Relaxed structures: Hf3Pd4

In Hf3Pd4, one Hf atom in 12 was replaced by Mn, Nb or Mo. All runs used one cell of 28 atoms, in which the atoms and the lattice relaxed.

Hf3Pd4 (R-3), relaxed in PBEsol:
{"group": "R-3", "cell": {"a": 12.331, "c": 5.511}, "sites": [["Hf", "18f", 0.0436, 0.2187, 0.2183], ["Pd", "3a", 0, 0, 0], ["Pd", "3b", 0, 0, 0.5], ["Pd", "18f", 0.0532, 0.2661, 0.7049]]}

Mn substituting for Hf in Hf3Pd4 (R-3), 1 in 12, spin-polarized, relaxed in PBEsol:
28
Lattice="-0.0193 -7.0589 -3.7041 6.148 3.5059 -3.6253 6.1686 -3.4949 3.6697" pbc="T T T"
Pd 6.084 -3.59 -4.688
Pd 8.057 -5.584 -3.468
Pd 3.123 -4.118 -3.457
Pd 7.165 -0.836 -3.42
Hf 5.29 -5.776 -3.024
Hf 4.535 -1.762 -2.982
Mn 8.804 -2.932 -2.911
Hf 9.809 -7.48 -2.47
Hf 0.771 -4.847 -2.479
Hf 7.739 1.644 -2.47
Pd 2.907 -6.519 -1.958
Pd 10.328 -4.818 -1.983
Pd 6.424 -3.446 -2.001
Pd 5.157 0.688 -2.035
Pd 7.116 -7.721 -1.659
Pd 1.946 -2.303 -1.597
Pd 9.408 -0.486 -1.539
Hf 4.508 -8.672 -1.209
Hf 11.49 -2.403 -1.187
Hf 2.383 0.448 -1.166
Hf 7.763 -5.339 -0.619
Hf 3.774 -4.026 -0.631
Hf 6.953 -1.166 -0.613
Pd 5.214 -6.333 -0.207
Pd 9.077 -2.936 -0.158
Pd 4.157 -1.255 -0.17
Pd 12.203 -0.089 -0.078
Pd 6.146 -3.479 0.817

Mn substituting for Hf in Hf3Pd4 (R-3), 1 in 12, spin-polarized, relaxed in r2SCAN:
28
Lattice="-0.0101 -7.1195 -3.7267 6.1732 3.5369 -3.6645 6.196 -3.5379 3.7013" pbc="T T T"
Pd 6.12 -3.616 -4.708
Pd 8.097 -5.716 -3.494
Pd 3.158 -4.144 -3.494
Pd 7.191 -0.811 -3.459
Hf 5.325 -5.857 -3.054
Mn 8.778 -3.002 -2.967
Hf 4.555 -1.752 -3.017
Hf 9.88 -7.558 -2.485
Hf 0.795 -4.869 -2.494
Hf 7.771 1.664 -2.493
Pd 2.94 -6.568 -2.01
Pd 10.387 -4.862 -1.998
Pd 6.362 -3.512 -1.98
Pd 5.187 0.686 -2.045
Pd 7.156 -7.818 -1.667
Pd 1.966 -2.318 -1.622
Pd 9.469 -0.491 -1.569
Hf 4.528 -8.737 -1.196
Hf 11.545 -2.417 -1.185
Hf 2.409 0.444 -1.177
Hf 7.801 -5.405 -0.634
Hf 3.791 -4.055 -0.647
Hf 7.006 -1.199 -0.632
Pd 5.246 -6.379 -0.197
Pd 9.122 -2.972 -0.153
Pd 4.189 -1.282 -0.172
Pd 12.266 -0.064 -0.074
Pd 6.174 -3.517 0.845

Nb substituting for Hf in Hf3Pd4 (R-3), 1 in 12, relaxed in PBEsol:
28
Lattice="0.0105 -7.092 -3.714 6.1824 3.4917 -3.6263 6.2129 -3.5214 3.6486" pbc="T T T"
Pd 6.275 -3.597 -4.635
Pd 8.158 -5.747 -3.475
Pd 3.161 -4.138 -3.465
Pd 7.162 -0.826 -3.403
Hf 5.36 -5.812 -3.07
Nb 8.765 -3.04 -3.032
Hf 4.543 -1.739 -3.016
Hf 9.93 -7.555 -2.496
Hf 0.798 -4.829 -2.463
Hf 7.827 1.616 -2.458
Pd 5.189 0.711 -2.05
Pd 2.999 -6.552 -2.036
Pd 10.387 -4.861 -2.044
Pd 6.36 -3.467 -1.932
Pd 7.187 -7.801 -1.653
Pd 1.971 -2.307 -1.611
Pd 9.398 -0.58 -1.578
Hf 4.599 -8.785 -1.268
Hf 11.583 -2.385 -1.215
Hf 2.413 0.451 -1.183
Hf 7.805 -5.401 -0.66
Hf 3.832 -4.012 -0.647
Hf 6.987 -1.194 -0.594
Pd 5.225 -6.419 -0.24
Pd 9.169 -2.995 -0.219
Pd 4.196 -1.261 -0.208
Pd 12.355 -0.108 -0.017
Pd 6.241 -3.537 0.853

Nb substituting for Hf in Hf3Pd4 (R-3), 1 in 12, relaxed in r2SCAN:
28
Lattice="0.0055 -7.1313 -3.7273 6.225 3.5282 -3.6635 6.2421 -3.5442 3.6763" pbc="T T T"
Pd 6.273 -3.601 -4.692
Pd 8.196 -5.767 -3.488
Pd 3.185 -4.15 -3.485
Pd 7.22 -0.809 -3.432
Hf 5.384 -5.848 -3.078
Nb 8.826 -3.057 -3.05
Hf 4.578 -1.737 -3.031
Hf 9.975 -7.589 -2.51
Hf 0.816 -4.858 -2.475
Hf 7.858 1.652 -2.476
Pd 10.456 -4.884 -2.053
Pd 5.215 0.715 -2.061
Pd 3.019 -6.573 -2.027
Pd 6.412 -3.496 -1.974
Pd 7.222 -7.843 -1.66
Pd 1.978 -2.318 -1.615
Pd 9.455 -0.565 -1.593
Hf 4.613 -8.822 -1.265
Hf 11.647 -2.393 -1.216
Hf 2.428 0.452 -1.193
Hf 7.843 -5.435 -0.653
Hf 3.852 -4.013 -0.64
Hf 7.03 -1.207 -0.611
Pd 5.248 -6.453 -0.219
Pd 9.224 -3.008 -0.224
Pd 4.213 -1.258 -0.2
Pd 12.409 -0.085 -0.055
Pd 6.271 -3.557 0.84

Mo substituting for Hf in Hf3Pd4 (R-3), 1 in 12, relaxed in PBEsol:
28
Lattice="0.0292 -7.046 -3.8783 6.1885 3.2805 -3.4589 6.3826 -3.4275 3.6433" pbc="T T T"
Pd 6.449 -3.686 -4.488
Pd 8.445 -5.724 -3.65
Pd 3.193 -4.209 -3.532
Pd 7.073 -1.032 -3.366
Pd 6.233 3.208 -3.387
Hf 5.476 -5.861 -3.205
Hf 4.476 -1.814 -3.032
Mo 8.777 -3.091 -2.74
Hf 0.776 -4.762 -2.609
Hf 10.168 -7.527 -2.536
Hf 7.9 1.356 -2.385
Pd 3.053 -6.684 -2.12
Pd 10.618 -4.835 -2.079
Pd 5.265 0.574 -1.959
Pd 7.416 -7.689 -1.782
Pd 6.029 -3.524 -1.749
Pd 1.97 -2.275 -1.739
Pd 9.574 -0.616 -1.466
Hf 4.836 -8.661 -1.409
Hf 11.772 -2.405 -1.164
Hf 2.507 0.386 -1.052
Hf 7.991 -5.186 -0.93
Hf 3.574 -4.265 -0.713
Hf 7.154 -1.316 -0.545
Pd 5.446 -6.222 -0.413
Pd 4.305 -1.515 -0.194
Pd 9.43 -2.97 -0.042
Pd 6.389 -3.479 0.958

Mo substituting for Hf in Hf3Pd4 (R-3), 1 in 12, relaxed in r2SCAN:
28
Lattice="0.0428 -7.0923 -3.9069 6.2289 3.2976 -3.4975 6.4135 -3.4546 3.6563" pbc="T T T"
Pd 6.327 -3.844 -7.318
Pd 6.466 -3.708 -4.526
Pd 8.504 -5.784 -3.699
Pd 3.226 -4.23 -3.574
Pd 7.133 -1.038 -3.394
Hf 5.511 -5.902 -3.238
Hf 4.52 -1.82 -3.055
Mo 8.842 -3.129 -2.788
Hf 10.234 -7.583 -2.584
Hf 0.8 -4.784 -2.629
Hf 7.944 1.36 -2.421
Pd 3.077 -6.729 -2.165
Pd 10.693 -4.878 -2.107
Pd 5.3 0.579 -1.979
Pd 7.464 -7.751 -1.809
Pd 6.06 -3.551 -1.758
Pd 1.992 -2.303 -1.757
Pd 9.609 -0.633 -1.51
Hf 4.861 -8.722 -1.43
Hf 11.847 -2.413 -1.195
Hf 2.529 0.378 -1.081
Hf 8.04 -5.231 -0.966
Hf 3.601 -4.303 -0.728
Hf 7.196 -1.334 -0.554
Pd 5.485 -6.277 -0.426
Pd 4.328 -1.525 -0.201
Pd 9.497 -3.003 -0.077
Pd 6.433 -3.501 0.964
